CoV3P4 (Pm)

This crystal was derived from CrMn3P4 (Pm) by replacing Mn by V, then replacing Cr by Co.

How was it computed?
The geometry is from r2SCAN (our DFT code, 500 eV cutoff) under symmetry constraints. Values from the hybrid HSE06 (our DFT code) and PBEsol (our DFT code) follow a separate relaxation.

Computing times, on virtual CPUs of a shared Intel Xeon server
Method | k-points | One run
r2SCAN (our DFT code) | 7×13×7 | 2.7 min on 2 CPUs
r2SCAN (VASP) | 7×13×7 | not given
PBEsol (our DFT code) | 7×13×7 | 4.7 min on 1 CPU
r2SCAN (our DFT code, second run) | 7×13×7 | 3.1 min on 1 CPU
HISS (our DFT code) | 6×11×6 | 2.8 min on 6 CPUs
HSE06 (our DFT code) | 6×11×6 | 2.2 min on 8 CPUs
PBEsol+DMFT (w2dynamics) | 12×6×6 | not given
One run is the wall time to compute the 8-atom cell from scratch, at fixed geometry with those k-points, plus any analysis of its bands, orbitals and charges, which differs between methods. DMFT's k-points and times are for primitive cells, which can have fewer atoms, and one run covers its bands and all the iterations of its loop.

The properties listed below are for a state with no moment on Co. The formation energy's elemental references include orthorhombic P. HSE06 tends to make a metal's bands too wide and its moments too large, so a GGA is often nearer to measurement. The density of states is a broadened average over interpolated bands, and can be 20% or more from the value at the Fermi level itself.

Where are the atoms?
{"space_group": "Pm (No. 6)", "abc_angstrom": [5.337, 3.208, 6.022], "angles": [90, 90.59, 90], "sites": [["P", "1a", 0.8158, 0, 0.3667], ["P", "1a", 0.3081, 0, 0.7372], ["P", "1b", 0.7147, 0.5, 0.8892], ["P", "1b", 0.1831, 0.5, 0.2269], ["Co", "1a", 0.0023, 0, 0.0001], ["V", "1a", 0.4946, 0, 0.1107], ["V", "1b", 0.5089, 0.5, 0.4996], ["V", "1b", 0.0021, 0.5, 0.602]]}

What does the calculation predict?
Formation energy (eV/atom): r2SCAN gives −0.740, HSE06 gives −0.745, PBEsol gives −0.817
Volume per atom (Å³): r2SCAN gives 12.89, HSE06 gives 12.53, PBEsol gives 12.52
Density of states at E_F (states/eV per atom): r2SCAN gives 0.69, HSE06 gives 0.41, PBEsol gives 0.70

It has no band gap in r2SCAN, and the states at the Fermi level are mainly V d. It has none in HISS or HSE06 either. Dynamical mean-field theory (PBEsol+DMFT in w2dynamics; U = 7.3 eV and J = 0.88 eV on Co d; U = 4.9 eV and J = 0.64 eV on V d; a static U of 2 eV on P p) describes the paramagnet at 600 K. Such results depend on U and J, and some true Mott insulators stay metals. The paramagnet is a Fermi liquid. It has a mass enhancement of 1.4 and no large unscreened d moment.

What is known of its stability?
At 0 K, the machine-learned potential PET-OMat-S finds no imaginary vibration in a supercell of 32 atoms.